Relaxed structures: Cd6S3SeTe2

One point defect at a time was put into Cd6S3SeTe2: S vacancy (site 3 of 3); Te vacancy (site 1 of 2); Se-on-Te antisite (site 1 of 2). The perfect cell has 36 atoms. Its lattice was held, and the atoms relaxed.

Cd6S3SeTe2 (P3m1), relaxed in LDA (GPAW):
{"group": "P3m1", "cell": {"a": 4.24, "c": 20.852}, "sites": [["Cd", "1b", "1/3", "2/3", 0.1502], ["Cd", "1b", "1/3", "2/3", 0.4912], ["Cd", "1b", "1/3", "2/3", 0.8445], ["Cd", "1c", "2/3", "1/3", 0.3387], ["Cd", "1c", "2/3", "1/3", 0.6791], ["Cd", "1c", "2/3", "1/3", 0.9972], ["S", "1b", "1/3", "2/3", 0.9642], ["S", "1c", "2/3", "1/3", 0.1172], ["S", "1c", "2/3", "1/3", 0.4576], ["Se", "1c", "2/3", "1/3", 0.8029], ["Te", "1b", "1/3", "2/3", 0.2832], ["Te", "1b", "1/3", "2/3", 0.6239]]}

A neutral S vacancy (site 3 of 3) in Cd6S3SeTe2 (P3m1), 36-atom cell, relaxed in LDA (GPAW):
{"group": "P31m", "cell": {"a": 7.343, "c": 20.852}, "sites": [["Cd", "1a", 0, 0, 0.1128], ["Cd", "1a", 0, 0, 0.5119], ["Cd", "1a", 0, 0, 0.8484], ["Cd", "2b", "1/3", "2/3", 0.1596], ["Cd", "2b", "1/3", "2/3", 0.5032], ["Cd", "2b", "1/3", "2/3", 0.8592], ["Cd", "3c", 0, 0.659, 0.6634], ["Cd", "3c", 0, 0.6786, 0.3141], ["Cd", "3c", 0, 0.6851, 0.0133], ["S", "2b", "1/3", "2/3", 0.0382], ["S", "3c", 0, 0.6623, 0.5431], ["S", "3c", 0, 0.675, 0.892], ["Se", "3c", 0, 0.6914, 0.1885], ["Te", "1a", 0, 0, 0.3783], ["Te", "1a", 0, 0, 0.7156], ["Te", "2b", "1/3", "2/3", 0.3681], ["Te", "2b", "1/3", "2/3", 0.7238]]}

A neutral Te vacancy (site 1 of 2) in Cd6S3SeTe2 (P3m1), 36-atom cell, relaxed in LDA (GPAW):
{"group": "P31m", "cell": {"a": 7.343, "c": 20.852}, "sites": [["Cd", "1a", 0, 0, 0.1542], ["Cd", "1a", 0, 0, 0.5046], ["Cd", "1a", 0, 0, 0.8679], ["Cd", "2b", "1/3", "2/3", 0.1547], ["Cd", "2b", "1/3", "2/3", 0.5199], ["Cd", "2b", "1/3", "2/3", 0.8354], ["Cd", "3c", 0, 0.6584, 0.3229], ["Cd", "3c", 0, 0.6624, 0.9989], ["Cd", "3c", 0, 0.7613, 0.6694], ["S", "1a", 0, 0, 0.0317], ["S", "2b", "1/3", "2/3", 0.0338], ["S", "3c", 0, 0.6629, 0.8773], ["S", "3c", 0, 0.6764, 0.5485], ["Se", "3c", 0, 0.6661, 0.1972], ["Te", "1a", 0, 0, 0.3723], ["Te", "2b", "1/3", "2/3", 0.3824], ["Te", "2b", "1/3", "2/3", 0.7037]]}

A neutral Se-on-Te antisite (site 1 of 2) in Cd6S3SeTe2 (P3m1), 36-atom cell, relaxed in LDA (GPAW):
{"group": "P31m", "cell": {"a": 7.343, "c": 20.852}, "sites": [["Cd", "1a", 0, 0, 0.156], ["Cd", "1a", 0, 0, 0.5083], ["Cd", "1a", 0, 0, 0.8432], ["Cd", "2b", "1/3", "2/3", 0.154], ["Cd", "2b", "1/3", "2/3", 0.5125], ["Cd", "2b", "1/3", "2/3", 0.8482], ["Cd", "3c", 0, 0.6638, 0.3214], ["Cd", "3c", 0, 0.6685, 0.0007], ["Cd", "3c", 0, 0.6818, 0.6648], ["S", "1a", 0, 0, 0.036], ["S", "2b", "1/3", "2/3", 0.0342], ["S", "3c", 0, 0.6693, 0.8805], ["S", "3c", 0, 0.6697, 0.545], ["Se", "1a", 0, 0, 0.7164], ["Se", "3c", 0, 0.6654, 0.1973], ["Te", "1a", 0, 0, 0.3754], ["Te", "2b", "1/3", "2/3", 0.3785], ["Te", "2b", "1/3", "2/3", 0.7155]]}
